Relaxed structures: Cu2InGaO4

One point defect at a time was put into Cu2InGaO4: Ga-on-Cu antisite (site 1 of 3); Cu-on-In antisite; O interstitial. The perfect cell has 48 atoms. Its lattice was held, and the atoms relaxed.

A neutral Ga-on-Cu antisite (site 1 of 3) in Cu2InGaO4 (P-6m2), 48-atom cell, relaxed in PBE:
{"group": "Amm2", "cell": {"a": 23.29, "b": 9.56, "c": 5.519}, "sites": [["Cu", "2b", 0.5, 0, 0.3335], ["Cu", "4c", 0.2426, 0, 0.6681], ["Cu", "4d", 0, 0.1751, 0.8246], ["Cu", "4e", 0.5, 0.1668, 0.832], ["Cu", "8f", 0.2433, 0.1667, 0.1644], ["Ga", "2a", 0, 0, 0.4693], ["Ga", "4c", 0.1215, 0, 0.9996], ["Ga", "8f", 0.1237, 0.1677, 0.4978], ["In", "4c", 0.3717, 0, 0.9989], ["In", "8f", 0.3715, 0.1665, 0.4993], ["O", "4c", 0.0807, 0, 0.3265], ["O", "4c", 0.1626, 0, 0.6668], ["O", "4c", 0.3221, 0, 0.6662], ["O", "4c", 0.4206, 0, 0.3328], ["O", "8f", 0.0807, 0.1701, 0.8347], ["O", "8f", 0.1639, 0.1669, 0.1649], ["O", "8f", 0.3226, 0.1665, 0.1656], ["O", "8f", 0.4206, 0.1668, 0.8323]]}

A neutral Cu-on-In antisite in Cu2InGaO4 (P-6m2), 48-atom cell, spin-polarized, relaxed in PBE:
{"group": "P31m", "cell": {"a": 5.519, "c": 23.29}, "sites": [["Cu", "1a", 0, 0, 0.3709], ["Cu", "3c", 0, 0.3205, 0.2447], ["Cu", "3c", 0, 0.3354, 0.7572], ["Cu", "3c", 0, 0.666, 0.0009], ["Cu", "3c", 0, 0.6823, 0.4972], ["Ga", "1a", 0, 0, 0.1223], ["Ga", "1a", 0, 0, 0.879], ["Ga", "2b", "1/3", "2/3", 0.1229], ["Ga", "2b", "1/3", "2/3", 0.879], ["In", "1a", 0, 0, 0.6284], ["In", "2b", "1/3", "2/3", 0.371], ["In", "2b", "1/3", "2/3", 0.6267], ["O", "3c", 0, 0.3172, 0.3234], ["O", "3c", 0, 0.3326, 0.1644], ["O", "3c", 0, 0.3335, 0.8374], ["O", "3c", 0, 0.3353, 0.6771], ["O", "3c", 0, 0.6661, 0.081], ["O", "3c", 0, 0.6667, 0.9207], ["O", "3c", 0, 0.6689, 0.5775], ["O", "3c", 0, 0.6832, 0.4186]]}

A neutral O interstitial in Cu2InGaO4 (P-6m2), 48-atom cell, spin-polarized, relaxed in PBE:
{"group": "P31m", "cell": {"a": 5.519, "c": 23.29}, "sites": [["Cu", "3c", 0, 0.3164, 0.7569], ["Cu", "3c", 0, 0.3259, 0.2412], ["Cu", "3c", 0, 0.6545, 0.9981], ["Cu", "3c", 0, 0.6622, 0.4991], ["Ga", "1a", 0, 0, 0.1182], ["Ga", "1a", 0, 0, 0.8862], ["Ga", "2b", "1/3", "2/3", 0.1215], ["Ga", "2b", "1/3", "2/3", 0.8742], ["In", "1a", 0, 0, 0.371], ["In", "1a", 0, 0, 0.6265], ["In", "2b", "1/3", "2/3", 0.3698], ["In", "2b", "1/3", "2/3", 0.6287], ["O", "1a", 0, 0, 0.9894], ["O", "3c", 0, 0.3242, 0.8363], ["O", "3c", 0, 0.3288, 0.1616], ["O", "3c", 0, 0.3303, 0.6772], ["O", "3c", 0, 0.3318, 0.3208], ["O", "3c", 0, 0.6411, 0.9177], ["O", "3c", 0, 0.6562, 0.0793], ["O", "3c", 0, 0.664, 0.5786], ["O", "3c", 0, 0.6652, 0.4194]]}
